Relaxed structures: GeS2

Biaxial strain was applied to GeS2 in the (110) plane. Positive strain is tensile. The atoms and the rest of the lattice relaxed, so that the only stress is the imposed one.

GeS2 (I-42d), relaxed in AM05 (VASP):
{"group": "I-42d", "cell": {"a": 5.75, "c": 9.003}, "sites": [["Ge", "4a", 0, 0, 0], ["S", "8d", 0.2261, 0.75, 0.125]]}

GeS2 (I-42d), relaxed in HISS (our DFT code):
{"group": "I-42d", "cell": {"a": 5.654, "c": 8.993}, "sites": [["Ge", "4a", 0, 0, 0], ["S", "8d", 0.2245, 0.25, 0.125]]}

GeS2 (I-42d), relaxed in rev-vdW-DF2 (CP2K) (doubtful: it relaxed to a cell whose proportions differ from the given one's by over 8%):
{"group": "I-42d", "cell": {"a": 5.454, "c": 9.46}, "sites": [["Ge", "4a", 0, 0, 0], ["S", "8d", 0.2498, 0.25, 0.625]]}

GeS2 (I-42d), -1.2% biaxial strain in the (110) plane, relaxed in HSE06 (our DFT code):
{"group": "Fdd2", "cell": {"a": 8.009, "b": 8.198, "c": 8.904}, "sites": [["Ge", "8a", 0, 0, 0.2491], ["S", "16b", 0.0112, 0.2646, 0.6255]]}

GeS2 (I-42d), -1.2% biaxial strain in the (110) plane, relaxed in PBEsol (our DFT code):
{"group": "Fdd2", "cell": {"a": 7.816, "b": 8.011, "c": 8.893}, "sites": [["Ge", "8a", 0, 0, 0.251], ["S", "16b", 0.004, 0.2423, 0.3745]]}

GeS2 (I-42d), -1.2% biaxial strain in the (110) plane, relaxed in r2SCAN (our DFT code):
{"group": "Fdd2", "cell": {"a": 7.935, "b": 8.129, "c": 8.906}, "sites": [["Ge", "8a", 0, 0, 0.251], ["S", "16b", 0.0086, 0.2379, 0.3745]]}

GeS2 (I-42d), -1.2% biaxial strain in the (110) plane, relaxed in HISS (our DFT code):
{"group": "Fdd2", "cell": {"a": 7.9, "b": 8.09, "c": 8.884}, "sites": [["Ge", "8a", 0, 0, 0.251], ["S", "16b", 0.0104, 0.2362, 0.3745]]}

GeS2 (I-42d), -1.2% biaxial strain in the (110) plane, relaxed in rev-vdW-DF2 (CP2K) (doubtful: it relaxed to a cell whose proportions differ from the given one's by over 8%):
{"group": "Fdd2", "cell": {"a": 7.621, "b": 7.812, "c": 9.342}, "sites": [["Ge", "8a", 0, 0, 0.251], ["S", "16b", 0.0024, 0.2512, 0.8745]]}

GeS2 (I-42d), +1.2% biaxial strain in the (110) plane, relaxed in HSE06 (our DFT code):
{"group": "Fdd2", "cell": {"a": 8.018, "b": 8.203, "c": 9.121}, "sites": [["Ge", "8a", 0, 0, 0.0008], ["S", "16b", 0.0127, 0.234, 0.1246]]}

GeS2 (I-42d), +1.2% biaxial strain in the (110) plane, relaxed in PBEsol (our DFT code):
{"group": "Fdd2", "cell": {"a": 7.817, "b": 8.006, "c": 9.109}, "sites": [["Ge", "8a", 0, 0, 0.0009], ["S", "16b", 0.0053, 0.2411, 0.1245]]}

GeS2 (I-42d), +1.2% biaxial strain in the (110) plane, relaxed in r2SCAN (our DFT code):
{"group": "Fdd2", "cell": {"a": 7.939, "b": 8.128, "c": 9.123}, "sites": [["Ge", "8a", 0, 0, 0.9991], ["S", "16b", 0.0099, 0.2633, 0.3754]]}

GeS2 (I-42d), +1.2% biaxial strain in the (110) plane, relaxed in HISS (our DFT code):
{"group": "Fdd2", "cell": {"a": 7.906, "b": 8.092, "c": 9.1}, "sites": [["Ge", "8a", 0, 0, 0.0009], ["S", "16b", 0.0118, 0.2348, 0.1246]]}

GeS2 (I-42d), +1.2% biaxial strain in the (110) plane, relaxed in rev-vdW-DF2 (CP2K) (doubtful: it relaxed to a cell whose proportions differ from the given one's by over 8%):
{"group": "Fdd2", "cell": {"a": 7.626, "b": 7.806, "c": 9.569}, "sites": [["Ge", "8a", 0, 0, 0.0008], ["S", "16b", 0.0012, 0.2523, 0.6246]]}

GeS2 (I-42d), +2.4% biaxial strain in the (110) plane, relaxed in HSE06 (our DFT code):
{"group": "Fdd2", "cell": {"a": 7.934, "b": 8.3, "c": 9.229}, "sites": [["Ge", "8a", 0, 0, 0.0016], ["S", "16b", 0.0118, 0.2316, 0.1242]]}

GeS2 (I-42d), +2.4% biaxial strain in the (110) plane, relaxed in PBEsol (our DFT code):
{"group": "Fdd2", "cell": {"a": 7.73, "b": 8.101, "c": 9.217}, "sites": [["Ge", "8a", 0, 0, 0.0017], ["S", "16b", 0.0043, 0.2385, 0.1241]]}

GeS2 (I-42d), +2.4% biaxial strain in the (110) plane, relaxed in r2SCAN (our DFT code):
{"group": "Fdd2", "cell": {"a": 7.852, "b": 8.225, "c": 9.231}, "sites": [["Ge", "8a", 0, 0, 0.9983], ["S", "16b", 0.009, 0.2657, 0.3758]]}

GeS2 (I-42d), +2.4% biaxial strain in the (110) plane, relaxed in AM05 (VASP):
{"group": "Fdd2", "cell": {"a": 7.969, "b": 8.326, "c": 9.218}, "sites": [["Ge", "8a", 0, 0, 0.9985], ["S", "16b", 0.0103, 0.267, 0.3757]]}

GeS2 (I-42d), +2.4% biaxial strain in the (110) plane, relaxed in HISS (our DFT code):
{"group": "Fdd2", "cell": {"a": 7.821, "b": 8.188, "c": 9.208}, "sites": [["Ge", "8a", 0, 0, 0.0016], ["S", "16b", 0.0109, 0.2324, 0.1242]]}

GeS2 (I-42d), +2.4% biaxial strain in the (110) plane, relaxed in rev-vdW-DF2 (CP2K) (doubtful: it relaxed to a cell whose proportions differ from the given one's by over 8%):
{"group": "Fdd2", "cell": {"a": 7.548, "b": 7.899, "c": 9.682}, "sites": [["Ge", "8a", 0, 0, 0.0015], ["S", "16b", 0.0021, 0.2548, 0.6242]]}

GeS2 (I-42d), +2.4% biaxial strain in the (110) plane, other dimensions held, relaxed in HSE06 (our DFT code):
{"group": "Fdd2", "cell": {"a": 8.106, "b": 8.3, "c": 9.229}, "sites": [["Ge", "8a", 0, 0, 0.0008], ["S", "16b", 0.0156, 0.2309, 0.1246]]}

GeS2 (I-42d), +2.4% biaxial strain in the (110) plane, other dimensions held, relaxed in PBEsol (our DFT code):
{"group": "Fdd2", "cell": {"a": 7.911, "b": 8.101, "c": 9.217}, "sites": [["Ge", "8a", 0, 0, 0.0008], ["S", "16b", 0.0085, 0.2379, 0.1246]]}

GeS2 (I-42d), +2.4% biaxial strain in the (110) plane, other dimensions held, relaxed in r2SCAN (our DFT code):
{"group": "Fdd2", "cell": {"a": 8.032, "b": 8.225, "c": 9.231}, "sites": [["Ge", "8a", 0, 0, 0.9992], ["S", "16b", 0.013, 0.2664, 0.3754]]}

GeS2 (I-42d), +2.4% biaxial strain in the (110) plane, other dimensions held, relaxed in HISS (our DFT code):
{"group": "Fdd2", "cell": {"a": 7.996, "b": 8.188, "c": 9.208}, "sites": [["Ge", "8a", 0, 0, 0.0008], ["S", "16b", 0.0149, 0.2317, 0.1246]]}

GeS2 (I-42d), +2.4% biaxial strain in the (110) plane, other dimensions held, relaxed in rev-vdW-DF2 (CP2K) (doubtful: it relaxed to a cell whose proportions differ from the given one's by over 8%):
{"group": "Fdd2", "cell": {"a": 7.714, "b": 7.899, "c": 9.682}, "sites": [["Ge", "8a", 0, 0, 0.0008], ["S", "16b", 0.0017, 0.2447, 0.1246]]}
